Relaxed structures: TiAg

In TiAg, every Ti atom was replaced by Zr or Hf. Each began in the structure of TiAg, and the atoms and the lattice relaxed within its symmetry.

TiAg (P4/nmm), relaxed in rVV10 (VASP):
{"group": "P4/nmm", "origin": 2, "cell": {"a": 2.931, "c": 8.21}, "sites": [["Ag", "2c", 0.25, 0.25, 0.3704], ["Ti", "2c", 0.25, 0.25, 0.8853]]}

ZrAg (P4/nmm), relaxed in r2SCAN (our DFT code):
{"group": "P4/nmm", "origin": 2, "cell": {"a": 3.48, "c": 6.609}, "sites": [["Ag", "2c", 0.25, 0.25, 0.3872], ["Zr", "2c", 0.25, 0.25, 0.8557]]}

ZrAg (P4/nmm), relaxed in r2SCAN+SOC (our DFT code):
{"group": "P4/nmm", "origin": 2, "cell": {"a": 3.479, "c": 6.609}, "sites": [["Ag", "2c", 0.25, 0.25, 0.3872], ["Zr", "2c", 0.25, 0.25, 0.8556]]}

HfAg (P4/nmm), relaxed in r2SCAN (our DFT code):
{"group": "P4/nmm", "origin": 2, "cell": {"a": 3.424, "c": 6.591}, "sites": [["Ag", "2c", 0.25, 0.25, 0.3854], ["Hf", "2c", 0.25, 0.25, 0.8585]]}

HfAg (P4/nmm), relaxed in rVV10 (VASP):
{"group": "P4/nmm", "origin": 2, "cell": {"a": 3.46, "c": 6.681}, "sites": [["Ag", "2c", 0.25, 0.25, 0.3834], ["Hf", "2c", 0.25, 0.25, 0.8601]]}

ZrAg (P4/nmm), held on the lattice of TiAg, relaxed in r2SCAN (our DFT code):
{"group": "P4/nmm", "origin": 2, "cell": {"a": 2.9, "c": 8.15}, "sites": [["Ag", "2c", 0.25, 0.25, 0.3891], ["Zr", "2c", 0.25, 0.25, 0.8653]]}

ZrAg (P4/nmm), held on the lattice of TiAg, relaxed in r2SCAN+SOC (our DFT code):
{"group": "P4/nmm", "origin": 2, "cell": {"a": 2.901, "c": 8.138}, "sites": [["Ag", "2c", 0.25, 0.25, 0.3892], ["Zr", "2c", 0.25, 0.25, 0.8653]]}
